Ta3Co5 (Cmmm)

The starting structure is a calculated one from the Alexandria database (agm003261442).

r2SCAN: meta-GGA DFT (VASP), gave the structure
PBEsol: plane-wave DFT (VASP), relaxed for itself
PET-OMat-S: machine-learned potential, relaxed for itself
LAK: meta-GGA DFT (VASP), at the r2SCAN geometry

Computing times, on virtual CPUs of a shared Intel Xeon server
Method | k-points | One run
r2SCAN (VASP) | 8×8×10 | not given
r2SCAN (GPAW) | 8×8×10 | 4.4 min on 8 CPUs
PBEsol (VASP) | 8×8×10 | not given
TM (VASP) | 8×8×10 | not given
LAK (VASP) | 8×8×10 | not given
PET-OMat-S | n/a | under 1 s on 1 CPU
One run is the wall time to compute the 8-atom cell from scratch, at fixed geometry with those k-points, plus any analysis of its bands, orbitals and charges, which differs between methods.

The properties listed below are for a state with no moment on Co. The density of states is a broadened average over interpolated bands, and can be 20% or more from the value at the Fermi level itself. The k-mesh alone can make changes of about 3% in the density of states, so its trend here is hardly resolved.

data_Ta3Co5
_symmetry_space_group_name_H-M 'Cmmm'
_symmetry_Int_Tables_number 65
_cell_length_a 6.835
_cell_length_b 7.794
_cell_length_c 3.878
_cell_angle_alpha 90
_cell_angle_beta 90
_cell_angle_gamma 90
loop_
_atom_site_label
_atom_site_fract_x
_atom_site_fract_y
_atom_site_fract_z
Co1 0 0.5 0
Co2 0.25 0.25 0
Co3 0.2229 0 0.5
Ta1 0 0 0
Ta2 0 0.2913 0.5

At 0 K, PET-OMat-S finds a vibration that is very soft or unstable.

Property | Method and value
Formation energy (eV/atom) | r2SCAN gives −0.030, PBEsol gives −0.198, PET-OMat-S gives −0.184
Volume per atom (Å³) | r2SCAN gives 12.91, PBEsol gives 12.73, PET-OMat-S gives 13.24
Bulk modulus (GPa) | PET-OMat-S gives 225
Density of states at E_F (states/eV per atom) | r2SCAN gives 0.87, PBEsol gives 0.93, LAK gives 0.80

It has no band gap in r2SCAN, and the states at the Fermi level are mainly Co d. The hybrid HSE06 in the program VASP has no result, as it failed a test of convergence.